Relaxed structures: NbMoS4

Sheets with different numbers of (100) layers were taken from layered NbMoS4, stacked as in the bulk. Indices refer to the conventional cell of the ordered crystal (Cm). On the hexagonal axes of the simpler crystal in which Nb and Mo aren't told apart, (100) is of the type {0001}. Each sheet stands free in vacuum, and its atoms and in-plane lattice relaxed.

NbMoS4 (Cm), relaxed in PBE+D3(BJ) (GPAW):
{"group": "Cm", "cell": {"a": 11.894, "b": 3.226, "c": 11.194, "beta": 99.06}, "sites": [["Mo", "2a", 0.0011, 0.5, 0.2473], ["Mo", "2a", 0.4998, 0.5, 0.0024], ["Nb", "2a", 0.0014, 0, 0.4932], ["Nb", "2a", 0.4998, 0, 0.7594], ["S", "2a", 0.1313, 0, 0.6877], ["S", "2a", 0.1318, 0, 0.1878], ["S", "2a", 0.1335, 0.5, 0.9458], ["S", "2a", 0.1356, 0.5, 0.4332], ["S", "2a", 0.3651, 0, 0.9011], ["S", "2a", 0.3667, 0, 0.3881], ["S", "2a", 0.3685, 0.5, 0.6428], ["S", "2a", 0.3695, 0.5, 0.1453]]}

A sheet of NbMoS4 (Cm), 1 layer, relaxed in PBE+D3(BJ) (GPAW):
12
Lattice="11.214 0 0 0 3.2312 0 0 0 16.177" pbc="T T F"
S 3.757 0 6.549
S 9.35 0 6.539
S 0.845 1.616 6.501
S 6.621 1.616 6.504
Nb 5.693 0 8.088
Mo 11.185 0 8.088
Nb 2.679 1.616 8.088
Mo 8.448 1.616 8.088
S 3.757 0 9.627
S 9.35 0 9.638
S 0.845 1.616 9.675
S 6.621 1.616 9.672

A sheet of NbMoS4 (Cm), 2 layers, relaxed in PBE+D3(BJ) (GPAW):
24
Lattice="11.202 0 0 0 3.2295 0 0 0 22.0497" pbc="T T F"
S 3.757 0 6.517
S 9.34 0 6.535
S 0.845 1.615 6.488
S 6.619 1.615 6.489
Nb 5.686 0 8.074
Mo 11.178 0 8.083
Nb 2.69 1.615 8.066
Mo 8.439 1.615 8.087
S 3.75 0 9.603
S 9.344 0 9.625
S 0.862 1.615 9.65
S 6.602 1.615 9.653
S 1.792 0 12.388
S 7.536 0 12.407
S 4.689 1.615 12.44
S 10.266 1.615 12.428
Nb 3.624 0 13.974
Mo 9.371 0 13.97
Mo 0.905 1.615 13.96
Nb 6.616 1.615 13.987
S 1.777 0 15.549
S 4.681 1.615 15.526
S 10.277 1.615 15.518
S 7.552 0 15.569
